Relaxed structures: MgCd4S3Se2

Films of MgCd4S3Se2 with (11-20) faces were cut to different thicknesses. Each has the bulk's composition, and bare surfaces. Indices refer to the conventional cell of the ordered crystal (R3m). The in-plane lattice was held at the bulk's, and all atoms relaxed.

MgCd4S3Se2 (R3m), relaxed in HSE06:
{"group": "R3m", "cell": {"a": 4.202, "c": 51.54}, "sites": [["Cd", "3a", 0, 0, 0.2044], ["Cd", "3a", 0, 0, 0.3962], ["Cd", "3a", 0, 0, 0.8003], ["Cd", "3a", 0, 0, 0.9974], ["Mg", "3a", 0, 0, 0.6012], ["S", "3a", 0, 0, 0.3469], ["S", "3a", 0, 0, 0.5538], ["S", "3a", 0, 0, 0.9479], ["Se", "3a", 0, 0, 0.1529], ["Se", "3a", 0, 0, 0.7489]]}

MgCd4S3Se2 (R3m), relaxed in r2SCAN+D3(BJ):
{"group": "R3m", "cell": {"a": 4.173, "c": 51.245}, "sites": [["Cd", "3a", 0, 0, 0.2045], ["Cd", "3a", 0, 0, 0.3961], ["Cd", "3a", 0, 0, 0.8002], ["Cd", "3a", 0, 0, 0.9974], ["Mg", "3a", 0, 0, 0.6013], ["S", "3a", 0, 0, 0.3468], ["S", "3a", 0, 0, 0.5539], ["S", "3a", 0, 0, 0.9478], ["Se", "3a", 0, 0, 0.153], ["Se", "3a", 0, 0, 0.7489]]}

The (11-20) surface of MgCd4S3Se2 (R3m), 4.2 Å film, relaxed in HSE06:
20
Lattice="17.3506 0.0036 0 -1.0194 7.2071 0 0 0 15.0838" pbc="T T F"
Se 9.034 2.607 6.167
Se 12.105 5.64 6.156
S 16.174 1.346 6.381
S 4.885 6.924 6.425
S 1.946 4.121 6.557
Cd 9.832 4.876 7.144
Cd 13.939 0.661 7.201
Cd 6.744 1.928 7.153
Mg 2.738 6.258 7.215
Cd -0.333 3.493 7.254
Cd -0.842 7.097 7.83
Cd 10.341 1.272 7.94
Mg 3.247 2.654 7.869
Cd 13.43 4.265 7.883
Cd 6.235 5.532 7.931
S 2.456 0.518 8.527
S 5.394 3.321 8.659
S 15.664 4.949 8.703
Se 12.614 2.036 8.928
Se 8.524 6.211 8.917

The (11-20) surface of MgCd4S3Se2 (R3m), 4.2 Å film, relaxed in PBEsol:
20
Lattice="17.181 0.0001 0 -1.0109 7.147 0 0 0 15.0838" pbc="T T F"
Se 11.983 5.598 6.148
Se 8.946 2.595 6.159
S 16.014 1.322 6.371
S 4.837 6.896 6.409
S 1.917 4.059 6.508
Cd 13.804 0.65 7.228
Cd 6.684 1.934 7.184
Cd 9.74 4.835 7.17
Mg 2.712 6.176 7.242
Cd -0.334 3.456 7.265
Mg 3.218 2.602 7.842
Cd -0.839 7.029 7.819
Cd 10.245 1.262 7.914
Cd 13.298 4.224 7.856
Cd 6.179 5.508 7.9
S 2.423 0.486 8.576
S 5.342 3.323 8.675
S 15.509 4.895 8.713
Se 12.488 2.025 8.936
Se 8.44 6.169 8.925

The (11-20) surface of MgCd4S3Se2 (R3m), 4.2 Å film, relaxed in r2SCAN:
20
Lattice="17.3384 0.0057 0 -1.0178 7.196 0 0 0 15.0838" pbc="T T F"
Se 12.09 5.643 6.144
Se 9.034 2.602 6.155
S 16.148 1.36 6.369
S 4.888 6.909 6.418
S 1.938 4.115 6.56
Cd 13.925 0.663 7.219
Cd 6.757 1.916 7.168
Cd 9.833 4.86 7.16
Mg 2.741 6.245 7.22
Cd -0.34 3.494 7.273
Cd -0.849 7.092 7.811
Cd 10.342 1.262 7.924
Mg 3.25 2.647 7.864
Cd 13.416 4.261 7.865
Cd 6.248 5.514 7.916
S 2.447 0.517 8.524
S 5.397 3.311 8.666
S 15.639 4.958 8.715
Se 12.599 2.045 8.94
Se 8.525 6.2 8.929

The (11-20) surface of MgCd4S3Se2 (R3m), 4.2 Å film, relaxed in r2SCAN+D3(BJ):
20
Lattice="17.2508 0.0065 0 -1.0123 7.1572 0 0 0 15.0838" pbc="T T F"
Se 8.994 2.581 6.139
Se 12.029 5.616 6.127
S 16.063 1.36 6.353
S 4.871 6.863 6.398
S 1.934 4.081 6.543
Cd 13.847 0.669 7.218
Cd 6.723 1.905 7.165
Cd 9.781 4.835 7.156
Mg 2.729 6.209 7.211
Cd -0.344 3.487 7.272
Cd -0.85 7.066 7.812
Cd 10.287 1.256 7.927
Mg 3.235 2.63 7.873
Cd 13.341 4.247 7.866
Cd 6.217 5.484 7.919
S 2.44 0.502 8.541
S 5.377 3.285 8.686
S 15.557 4.939 8.731
Se 8.488 6.159 8.944
Se 12.535 2.038 8.956

The (11-20) surface of MgCd4S3Se2 (R3m), 6.3 Å film, relaxed in HSE06:
30
Lattice="17.3506 0.0036 0 -1.0194 7.2071 0 0 0 17.1676" pbc="T T F"
Se 9.108 2.471 6.226
Se 12.314 5.4 6.22
S 16.409 1.16 6.406
S 4.898 6.849 6.428
S 2.07 4.073 6.559
Cd 14.042 0.597 6.799
Cd 6.664 1.952 6.847
Cd 9.851 4.879 6.781
Cd -0.287 3.476 6.894
Mg 2.627 6.36 6.899
Cd 17.316 0.165 8.584
S 2.527 0.512 8.584
Cd 9.996 1.605 8.584
Se 12.667 1.93 8.584
Mg 2.966 2.995 8.584
S 5.415 3.297 8.584
Cd 13.209 4.543 8.584
S 15.769 4.851 8.584
Cd 5.819 5.838 8.584
Se 8.485 6.191 8.584
Cd 6.664 1.952 10.32
Cd -0.287 3.476 10.274
Mg 2.627 6.36 10.269
Cd 14.042 0.597 10.369
Cd 9.851 4.879 10.387
S 2.07 4.073 10.609
S 4.898 6.849 10.74
S 16.409 1.16 10.762
Se 9.108 2.471 10.941
Se 12.314 5.4 10.947

The (11-20) surface of MgCd4S3Se2 (R3m), 6.3 Å film, relaxed in PBEsol:
30
Lattice="17.181 0.0001 0 -1.0109 7.147 0 0 0 17.1676" pbc="T T F"
Se 9.035 2.445 6.226
Se 12.197 5.346 6.223
S 16.252 1.138 6.404
S 4.874 6.785 6.418
S 2.048 4.018 6.537
Cd 9.762 4.829 6.839
Cd 13.91 0.576 6.858
Cd 6.621 1.925 6.898
Cd -0.285 3.434 6.948
Mg 2.597 6.305 6.906
Cd 17.126 0.178 8.584
S 2.483 0.512 8.584
Cd 9.879 1.615 8.584
Se 12.527 1.932 8.584
Mg 2.921 2.977 8.584
S 5.366 3.285 8.584
Cd 13.058 4.528 8.584
S 15.597 4.824 8.584
Cd 5.738 5.808 8.584
Se 8.382 6.16 8.584
Cd -0.285 3.434 10.219
Cd 13.91 0.576 10.31
Cd 6.621 1.925 10.269
Cd 9.762 4.829 10.328
Mg 2.597 6.305 10.261
S 2.048 4.018 10.631
S 4.874 6.785 10.75
S 16.252 1.138 10.764
Se 9.035 2.445 10.941
Se 12.197 5.346 10.944

The (11-20) surface of MgCd4S3Se2 (R3m), 6.3 Å film, relaxed in r2SCAN:
30
Lattice="17.3384 0.0057 0 -1.0178 7.196 0 0 0 17.1676" pbc="T T F"
Se 9.109 2.467 6.219
Se 12.308 5.39 6.213
S 16.402 1.155 6.397
S 4.897 6.838 6.418
S 2.069 4.062 6.558
Cd 14.039 0.59 6.822
Cd 9.851 4.87 6.803
Cd 6.673 1.944 6.867
Cd -0.286 3.465 6.916
Mg 2.623 6.352 6.892
Cd 17.299 0.176 8.584
S 2.524 0.511 8.584
Cd 9.978 1.618 8.584
Se 12.65 1.935 8.584
Mg 2.963 2.988 8.584
S 5.41 3.3 8.584
Cd 13.185 4.55 8.584
S 15.745 4.855 8.584
Cd 5.804 5.84 8.584
Se 8.469 6.191 8.584
Cd 14.039 0.59 10.345
Cd 6.673 1.944 10.301
Cd -0.286 3.465 10.252
Mg 2.623 6.352 10.275
Cd 9.851 4.87 10.365
S 2.069 4.062 10.61
S 4.897 6.838 10.749
S 16.402 1.155 10.771
Se 9.109 2.467 10.949
Se 12.308 5.39 10.955

The (11-20) surface of MgCd4S3Se2 (R3m), 6.3 Å film, relaxed in r2SCAN+D3(BJ):
30
Lattice="17.2508 0.0065 0 -1.0123 7.1572 0 0 0 17.1676" pbc="T T F"
Se 9.071 2.446 6.211
Se 12.252 5.352 6.205
S 16.326 1.142 6.388
S 4.878 6.796 6.409
S 2.065 4.034 6.552
Cd 13.965 0.588 6.819
Cd 9.798 4.848 6.801
Cd 6.638 1.94 6.864
Cd -0.289 3.45 6.915
Mg 2.607 6.321 6.889
Cd 17.207 0.183 8.584
S 2.513 0.51 8.584
Cd 9.921 1.618 8.584
Se 12.585 1.922 8.584
Mg 2.946 2.975 8.584
S 5.384 3.284 8.584
Cd 13.108 4.532 8.584
S 15.661 4.83 8.584
Cd 5.767 5.818 8.584
Se 8.425 6.159 8.584
Cd 13.965 0.588 10.348
Cd 6.638 1.94 10.303
Cd -0.289 3.45 10.252
Mg 2.607 6.321 10.279
Cd 9.798 4.848 10.367
S 2.065 4.034 10.616
S 16.326 1.142 10.779
S 4.878 6.796 10.758
Se 9.071 2.446 10.957
Se 12.252 5.352 10.963

The (11-20) surface of MgCd4S3Se2 (R3m), 8.3 Å film, relaxed in HSE06:
40
Lattice="17.3506 0.0036 0 -1.0194 7.2071 0 0 0 19.2514" pbc="T T F"
Se 9.062 2.492 6.123
Se 12.302 5.424 6.11
S 16.415 1.169 6.378
S 4.894 6.859 6.405
S 2.076 4.059 6.584
Cd 9.893 4.831 6.848
Cd 14.076 0.558 6.884
Cd 6.688 1.927 6.974
Cd -0.259 3.443 7.031
Mg 2.678 6.312 7.057
Cd 10.087 1.519 8.329
Cd 13.283 4.474 8.354
Cd 5.915 5.761 8.411
Cd 0.015 0.117 8.457
Mg 2.991 2.939 8.52
Se 12.709 1.901 8.633
Se 8.54 6.146 8.635
S 2.552 0.478 8.683
S 5.427 3.261 8.671
S 15.801 4.832 8.663
S 16.311 1.229 10.588
Se 9.05 2.543 10.617
S 2.043 4.082 10.568
Se 12.199 5.505 10.618
S 4.917 6.864 10.58
Mg 2.482 6.543 10.731
Cd 6.425 2.157 10.84
Cd -0.495 3.72 10.795
Cd 13.793 0.87 10.898
Cd 9.577 5.122 10.922
Mg 3.188 2.709 12.194
Cd -0.768 7.046 12.22
Cd 6.178 5.531 12.278
Cd 10.403 1.228 12.403
Cd 13.567 4.161 12.367
S 2.585 0.455 12.667
S 5.404 3.255 12.846
S 15.906 4.773 12.874
Se 12.812 1.82 13.141
Se 8.553 6.096 13.128

The (11-20) surface of MgCd4S3Se2 (R3m), 8.3 Å film, relaxed in PBEsol:
40
Lattice="17.181 0.0001 0 -1.0109 7.147 0 0 0 19.2514" pbc="T T F"
Se 8.981 2.472 6.128
Se 12.18 5.378 6.118
S 16.254 1.15 6.392
S 4.868 6.8 6.406
S 2.047 4.007 6.554
Cd 9.81 4.774 6.922
Cd 13.947 0.531 6.964
Cd 6.648 1.899 7.041
Cd -0.255 3.4 7.096
Mg 2.655 6.247 7.092
Cd 9.982 1.515 8.325
Cd 13.141 4.444 8.349
Cd 5.854 5.723 8.416
Cd 0 0.125 8.469
Mg 2.951 2.915 8.507
S 2.511 0.474 8.709
Se 12.576 1.895 8.663
S 5.38 3.245 8.691
S 15.632 4.799 8.68
Se 8.453 6.105 8.663
S 2.006 4.047 10.543
S 16.138 1.225 10.571
Se 8.959 2.532 10.589
Se 12.07 5.468 10.588
S 4.875 6.818 10.561
Mg 2.445 6.488 10.744
Cd 6.36 2.149 10.835
Cd -0.506 3.698 10.782
Cd 13.647 0.871 10.903
Cd 9.476 5.089 10.926
Mg 3.161 2.674 12.159
Cd 6.143 5.472 12.21
Cd -0.76 6.974 12.155
Cd 10.316 1.201 12.329
Cd 13.442 4.105 12.287
S 2.553 0.433 12.697
S 5.374 3.227 12.845
S 15.749 4.724 12.86
Se 12.685 1.804 13.134
Se 8.475 6.045 13.124

The (11-20) surface of MgCd4S3Se2 (R3m), 8.3 Å film, relaxed in r2SCAN:
40
Lattice="17.3384 0.0057 0 -1.0178 7.196 0 0 0 19.2514" pbc="T T F"
Se 9.058 2.492 6.114
Se 12.294 5.418 6.102
S 16.403 1.166 6.368
S 4.896 6.849 6.393
S 2.071 4.048 6.586
Cd 14.074 0.547 6.919
Cd 9.9 4.816 6.88
Cd 6.7 1.917 7.003
Mg 2.678 6.303 7.049
Cd -0.259 3.428 7.063
Cd 10.074 1.524 8.322
Cd 13.267 4.477 8.348
Cd 5.909 5.757 8.405
Cd 0.014 0.123 8.453
Mg 2.988 2.933 8.524
Se 12.693 1.907 8.644
Se 8.531 6.143 8.645
S 2.551 0.476 8.682
S 5.421 3.259 8.681
S 15.782 4.834 8.676
S 16.291 1.236 10.575
Se 9.04 2.545 10.607
S 2.042 4.074 10.57
Se 12.184 5.505 10.608
S 4.912 6.858 10.57
Mg 2.479 6.531 10.728
Cd 6.418 2.159 10.846
Cd -0.495 3.721 10.798
Cd 13.776 0.879 10.904
Cd 9.565 5.122 10.93
Mg 3.186 2.705 12.202
Cd 6.191 5.515 12.248
Cd -0.768 7.026 12.188
Cd 13.565 4.145 12.332
Cd 10.409 1.218 12.371
S 2.58 0.45 12.665
S 5.405 3.251 12.858
S 15.895 4.764 12.883
Se 12.803 1.819 13.149
Se 8.549 6.09 13.138

The (11-20) surface of MgCd4S3Se2 (R3m), 8.3 Å film, relaxed in r2SCAN+D3(BJ):
40
Lattice="17.2508 0.0065 0 -1.0123 7.1572 0 0 0 19.2514" pbc="T T F"
Se 9.015 2.475 6.105
Se 12.237 5.384 6.095
S 16.324 1.158 6.361
S 4.876 6.809 6.384
S 2.066 4.019 6.583
Cd 14.001 0.546 6.928
Cd 9.85 4.791 6.889
Cd 6.665 1.91 7.011
Cd -0.261 3.412 7.073
Mg 2.664 6.27 7.051
Cd 10.02 1.519 8.316
Cd 13.196 4.457 8.344
Cd 5.878 5.729 8.401
Cd 0.012 0.127 8.45
Mg 2.972 2.918 8.526
S 2.54 0.473 8.688
Se 12.626 1.897 8.653
S 5.395 3.242 8.691
S 15.7 4.811 8.687
Se 8.489 6.108 8.654
S 16.206 1.232 10.565
Se 8.995 2.53 10.597
S 2.034 4.051 10.564
Se 12.12 5.475 10.598
S 4.889 6.821 10.56
Mg 2.466 6.496 10.726
Cd 6.385 2.15 10.85
Cd -0.494 3.705 10.801
Cd 13.702 0.878 10.907
Cd 9.514 5.097 10.935
Mg 3.17 2.691 12.2
Cd 6.159 5.489 12.24
Cd -0.767 6.99 12.178
Cd 13.495 4.125 12.323
Cd 10.356 1.213 12.363
S 2.572 0.441 12.668
S 5.382 3.23 12.867
S 15.818 4.736 12.89
Se 8.509 6.053 13.146
Se 12.743 1.806 13.157
